Relaxed structures: NiNbO4

One point defect at a time was put into NiNbO4: O vacancy (next to 1 Nb and 2 Ni); Nb vacancy. The perfect cell has 36 atoms. Its lattice was held, and the atoms relaxed.

NiNbO4 (I41md), spin-polarized, relaxed in r2SCAN:
{"group": "I4_1md", "cell": {"a": 6.595, "c": 5.848}, "sites": [["Nb", "4a", 0, 0, 0.244], ["Ni", "4a", 0, 0, 0.7504], ["O", "8b", 0, 0.1918, 0.9955], ["O", "8b", 0, 0.1962, 0.5093]]}

NiNbO4 (I41md), spin-polarized, relaxed in r2SCAN+rVV10:
{"group": "I4_1md", "cell": {"a": 6.568, "c": 5.844}, "sites": [["Nb", "4a", 0, 0, 0.7566], ["Ni", "4a", 0, 0, 0.2496], ["O", "8b", 0, 0.3037, 0.7402], ["O", "8b", 0, 0.3071, 0.2547]]}

A neutral O vacancy (next to 1 Nb and 2 Ni) in NiNbO4 (I41md), 36-atom cell, spin-polarized, relaxed in r2SCAN:
35
Lattice="0 6.595 0 6.595 0 0 3.2975 -3.2975 -8.7727" pbc="T T T"
O 6.595 1.259 -8.76
O 3.298 -1.904 -8.682
Ni 3.298 0.049 -8.731
O 3.298 1.98 -8.665
Ni 6.595 -0.022 -7.401
Nb 3.298 3.376 -7.345
O 4.697 0.073 -7.249
O 8.493 0.073 -7.249
O 5.328 3.285 -7.227
O 7.862 3.285 -7.227
O 6.595 -1.13 -5.947
Nb 3.298 0.09 -5.928
O 3.298 -1.955 -5.791
O 3.298 2.047 -5.762
Ni 6.595 3.5 -5.849
O 1.915 0.035 -4.427
O 4.68 0.035 -4.427
Ni 3.298 3.345 -4.398
O 5.365 3.347 -4.44
O 7.825 3.347 -4.44
Nb 6.595 -0.38 -4.206
Ni 3.298 0.035 -2.959
O 6.595 1.156 -2.951
O 3.298 2.033 -3.002
O 3.298 4.621 -2.987
Nb 6.595 3.045 -2.927
O 6.595 5.139 -2.762
Nb 3.298 3.329 -1.576
O 1.313 3.253 -1.5
O 5.282 3.253 -1.5
O 1.955 -0.037 -1.429
O 4.64 -0.037 -1.429
Ni 6.595 -0.036 -1.351
Nb 3.298 0.005 -0.086
O 3.298 1.961 -0.063

A neutral O vacancy (next to 1 Nb and 2 Ni) in NiNbO4 (I41md), 36-atom cell, spin-polarized, relaxed in PBEsol:
35
Lattice="0 6.558 0 6.558 0 0 3.279 -3.279 -8.7249" pbc="T T T"
O 3.279 -1.882 -8.653
Ni 3.279 0.034 -8.677
O 6.558 1.261 -8.718
O 3.279 1.934 -8.632
Ni 6.558 -0.011 -7.367
Nb 3.279 3.333 -7.312
O 4.683 0.076 -7.222
O 8.433 0.076 -7.222
O 5.297 3.269 -7.187
O 7.819 3.269 -7.187
O 6.558 -1.106 -5.932
Nb 3.279 0.078 -5.91
O 3.279 -1.941 -5.775
Ni 6.558 3.462 -5.805
O 3.279 2.038 -5.733
O 1.92 0.022 -4.391
O 4.638 0.022 -4.391
Ni 3.279 3.338 -4.367
O 5.311 3.348 -4.402
O 7.805 3.348 -4.402
Nb 6.558 -0.383 -4.188
O 3.279 1.985 -2.98
O 3.279 4.631 -2.952
Ni 3.279 0.03 -2.935
O 6.558 1.152 -2.948
Nb 6.558 3.044 -2.921
O 6.558 5.118 -2.718
Nb 3.279 3.293 -1.575
O 1.299 3.232 -1.47
O 5.259 3.232 -1.47
O 1.927 -0.022 -1.426
O 4.631 -0.022 -1.426
Ni 6.558 -0.028 -1.346
Nb 3.279 -0.009 -0.081
O 3.279 1.95 -0.075

A neutral O vacancy (next to 1 Nb and 2 Ni) in NiNbO4 (I41md), 36-atom cell, spin-polarized, relaxed in r2SCAN+rVV10:
35
Lattice="0 6.5684 0 6.5684 0 0 3.2842 -3.2842 -8.7653" pbc="T T T"
O 6.568 1.257 -8.75
O 3.284 -1.893 -8.675
Ni 3.284 0.047 -8.723
O 3.284 1.967 -8.664
Ni 6.568 -0.018 -7.393
Nb 3.284 3.357 -7.341
O 4.682 0.077 -7.246
O 8.455 0.077 -7.246
O 5.306 3.263 -7.218
O 7.831 3.263 -7.218
O 6.568 -1.136 -5.95
Nb 3.284 0.089 -5.925
O 3.284 -1.943 -5.786
O 3.284 2.042 -5.752
Ni 6.568 3.475 -5.843
O 1.905 0.038 -4.424
O 4.663 0.038 -4.424
Ni 3.284 3.337 -4.394
O 5.338 3.342 -4.435
O 7.799 3.342 -4.435
Nb 6.568 -0.395 -4.207
Ni 3.284 0.04 -2.957
O 6.568 1.146 -2.951
O 3.284 2.025 -3.001
O 3.284 4.613 -2.986
Nb 6.568 3.03 -2.924
O 6.568 5.114 -2.749
Nb 3.284 3.321 -1.577
O 1.307 3.236 -1.492
O 5.261 3.236 -1.492
O 1.942 -0.034 -1.43
O 4.626 -0.034 -1.43
Ni 6.568 -0.034 -1.352
Nb 3.284 0.007 -0.088
O 3.284 1.956 -0.058

A neutral Nb vacancy in NiNbO4 (I41md), 36-atom cell, spin-polarized, relaxed in r2SCAN:
35
Lattice="0 6.595 0 6.595 0 0 3.2975 -3.2975 -8.7727" pbc="T T T"
O 6.572 -1.248 -8.744
O 6.582 1.28 -8.727
Nb 6.578 3.355 -8.611
O 8.618 0.023 -7.352
O 4.554 0.034 -7.333
Ni 6.582 0.013 -7.314
O 5.345 3.294 -7.205
O 7.792 3.305 -7.208
O 6.6 -1.257 -5.859
Nb 3.272 -0.248 -5.892
O 6.591 1.276 -5.879
Ni 6.575 3.293 -5.844
O 3.302 -2.031 -5.659
O 3.262 1.982 -5.688
Nb 6.55 0.034 -4.432
Ni 3.307 3.237 -4.402
O 5.237 3.258 -4.356
O 7.955 3.256 -4.378
O 2.002 0.049 -4.306
O 4.592 0.016 -4.31
Nb 6.633 3.307 -2.973
O 3.285 4.553 -2.988
Ni 3.268 0.03 -2.902
O 6.582 1.293 -2.853
O 3.289 2.028 -2.923
O 6.601 5.295 -2.884
O 4.561 -0.03 -1.476
Ni 6.578 -0.009 -1.462
Nb 3.326 3.375 -1.488
O 1.935 -0.004 -1.435
O 1.27 3.333 -1.433
O 5.321 3.323 -1.426
O 6.426 1.272 -0.202
O 0.056 5.351 -0.125
Ni 0 3.423 0

A neutral Nb vacancy in NiNbO4 (I41md), 36-atom cell, spin-polarized, relaxed in PBEsol (doubtful):
35
Lattice="0 6.558 0 6.558 0 0 3.279 -3.279 -8.7249" pbc="T T T"
O 6.588 -1.23 -8.682
O 6.593 1.242 -8.701
Nb 6.785 3.271 -8.539
O 4.597 0.036 -7.332
Ni 6.54 -0.001 -7.287
O 8.484 0.027 -7.306
O 5.368 3.291 -7.26
O 7.862 3.292 -7.055
Nb 3.267 -0.072 -5.882
O 6.516 -1.271 -5.825
O 6.52 1.282 -5.842
Ni 6.518 3.292 -5.83
O 3.272 1.895 -5.673
O 3.276 -1.928 -5.618
Ni 3.249 3.227 -4.455
O 5.16 3.263 -4.393
O 7.895 3.268 -4.365
O 1.939 0.005 -4.285
Nb 6.508 0.043 -4.335
O 4.542 0.007 -4.249
Nb 6.526 3.309 -3.024
Ni 3.198 0.006 -2.899
O 3.226 1.93 -2.947
O 3.228 4.646 -2.871
O 6.571 1.303 -2.83
O 6.568 5.262 -2.84
O 4.423 0.03 -1.534
Nb 3.25 3.268 -1.539
O 5.262 3.27 -1.469
O 2.024 0.025 -1.422
O 1.251 3.273 -1.441
Ni 6.719 0.013 -1.263
O 6.442 1.358 -0.097
O 6.442 5.22 -0.119
Ni 6.545 3.273 -0.041

A neutral Nb vacancy in NiNbO4 (I41md), 36-atom cell, spin-polarized, relaxed in r2SCAN+rVV10:
35
Lattice="0 6.5684 0 6.5684 0 0 3.2842 -3.2842 -8.7653" pbc="T T T"
O 6.544 -1.241 -8.736
O 6.557 1.274 -8.718
Nb 6.551 3.338 -8.599
O 4.545 0.037 -7.327
Ni 6.557 0.013 -7.308
O 8.574 0.025 -7.347
O 5.312 3.278 -7.199
O 7.77 3.293 -7.199
O 6.573 -1.258 -5.854
Nb 3.259 -0.243 -5.894
O 6.566 1.276 -5.875
Ni 6.548 3.28 -5.84
O 3.29 -2.026 -5.662
O 3.25 1.971 -5.694
Nb 6.524 0.033 -4.429
Ni 3.294 3.223 -4.405
O 5.214 3.244 -4.358
O 7.926 3.242 -4.379
O 4.573 0.016 -4.305
O 1.996 0.051 -4.3
Nb 6.607 3.292 -2.974
O 3.271 4.541 -2.991
Ni 3.255 0.027 -2.899
O 3.276 2.014 -2.924
O 6.575 5.275 -2.875
O 6.557 1.287 -2.844
O 4.543 -0.031 -1.473
Ni 6.55 -0.007 -1.452
Nb 3.312 3.36 -1.492
O 1.925 -0.005 -1.432
O 1.267 3.32 -1.431
O 5.3 3.309 -1.425
O 6.401 1.275 -0.191
O 0.048 5.33 -0.112
Ni 0.001 3.405 -0.001
